Relaxed structures: Hf4PtS8Se2

Sheets with different numbers of layers were taken from layered Hf4PtS8Se2, stacked as in the bulk. Each sheet stands free in vacuum, and its atoms and in-plane lattice relaxed.

A sheet of Hf4PtS8Se2 (Cm), 1 layer, relaxed in PBE+D3(BJ):
15
Lattice="15.3958 -0.0111 0 -0.4268 3.6109 0 0 0 16.2228" pbc="T T F"
Se 0.83 1.929 6.33
S 4.246 0.502 6.451
S 9.957 1.177 6.728
S 6.733 2.626 6.706
S 12.864 3.351 6.66
Hf 3.015 2.187 7.895
Hf 0.059 0.007 8.005
Pt 6.073 0.718 8.054
Hf 12.063 1.426 8.104
Hf 8.746 2.864 8.223
S 2.189 0.259 9.353
S 4.998 2.421 9.416
S 7.913 0.935 9.649
S 10.861 3.114 9.601
Se 14.235 1.682 9.664

A sheet of Hf4PtS8Se2 (Cm), 2 layers, relaxed in PBE+D3(BJ):
30
Lattice="15.4199 -0.005 0 -0.426 3.6046 0 0 0 22.0645" pbc="T T F"
Se 0.869 1.93 6.426
S 4.172 0.493 6.559
S 10.023 1.185 6.554
S 12.969 3.36 6.603
S 6.664 2.615 6.686
Hf 12.106 1.431 7.99
Hf 8.808 2.868 8.041
Hf 0.078 0.009 8.071
Pt 6.061 0.716 8.074
Hf 3.03 2.186 8.054
S 2.157 0.255 9.483
S 8.022 0.948 9.495
S 5.062 2.426 9.494
S 10.874 3.113 9.459
Se 14.183 1.676 9.676
Se 7.187 2.677 12.337
S 10.527 1.244 12.4
S 4.321 0.511 12.491
S 0.955 1.94 12.451
S 13.046 3.369 12.47
Hf 0.122 0.014 13.912
Pt 12.453 1.472 13.871
Hf 3.018 2.184 13.889
Hf 9.358 2.934 13.884
Hf 6.409 0.757 13.986
S 2.209 0.261 15.349
S 8.534 1.009 15.349
S 11.439 3.179 15.278
S 14.351 1.696 15.381
Se 5.102 2.43 15.584
